Computed properties of Ba3Ni2O5 (Cmmm)

Ba3Ni2O5 was modelled from Sr3Fe2O5 (Cmmm) by replacing Fe by Ni, then replacing Sr by Ba.

How was it computed?
We optimised the atoms and lattice with plane-wave r2SCAN in VASP, keeping the symmetry. We then ran BEEF-vdW (VASP) on the result. For comparison we relaxed it with PBEsol (VASP) and the machine-learned potential PET-OMat-S.

Computing times, on virtual CPUs of a shared AMD EPYC server
Method | k-points | One run
r2SCAN (VASP) | 10×9×9 | not given
PBEsol (VASP) | 10×9×9 | not given
BEEF-vdW (VASP) | 10×9×9 | not given
PET-OMat-S | n/a | under 1 s on 1 CPU
PBEsol+DMFT (w2dynamics) | 10×10×10 | 33 min on 8 CPUs
One run is the wall time to compute the 10-atom cell from scratch, at fixed geometry with those k-points, plus any analysis of its bands, orbitals and charges, which differs between methods. DMFT's k-points and times are for primitive cells, which can have fewer atoms, and one run covers its bands and all the iterations of its loop.

A machine-learned potential finds that this structure, once disturbed, distorts and gains at least 55 meV per atom. r2SCAN tends to overstate a metal's moments. r2SCAN often misses the gap of magnetic compounds like this one. BEEF-vdW is a GGA with nonlocal correlation for dispersion forces, fitted with surface chemistry in mind. The density of states is a broadened average over interpolated bands, and can be 20% or more from the value at the Fermi level itself. The spins were started parallel, and another order may lie lower.

What does the calculation predict?
Method | Formation energy (eV/atom) | Spin moment per atom (μB) | Volume per atom (Å³) | Density of states at E_F (states/eV per atom)
r2SCAN | −2.082 | 0.09 | 16.05 | 0.34
PBEsol | −1.922 | 0.08 | 15.63 | 0.61
PET-OMat-S | n/a | n/a | 17.04 | n/a
BEEF-vdW | n/a | 0.08 | n/a | 0.52

It has no band gap in r2SCAN, and the states at the Fermi level are mainly Ni d and O p. Dynamical mean-field theory (PBEsol+DMFT in w2dynamics; U = 8.9 eV and J = 0.93 eV on Ni d; a static U of 8 eV on O p) describes the paramagnet at 600 K. Such results depend on U and J, and a gap is typically 0.6 eV off. The paramagnet is an insulator, whose states are 46% Ni d just below the gap and 51% just above. It has a gap of about 0.6 eV and unscreened d moments of up to 1.8 μB.

What is known of its stability?
At 0 K, PET-OMat-S finds a vibration that is very soft or unstable.

Where are the atoms?
The crystal is orthorhombic (Cmmm). Its primitive cell in POSCAR format:
Ba3Ni2O5
1.0
0 0 -3.742
-3.9666 0 0
-1.9833 10.8114 0
O Ni Ba
5 2 3
Direct
0.5 0.5 0
0.5 0.9079 0.1842
0.5 0.0921 0.8158
0.5 0.6757 0.6486
0.5 0.3243 0.3514
0.5 0.5891 0.8219
0.5 0.4109 0.1781
0 0 0
0 0.8224 0.3553
0 0.1776 0.6447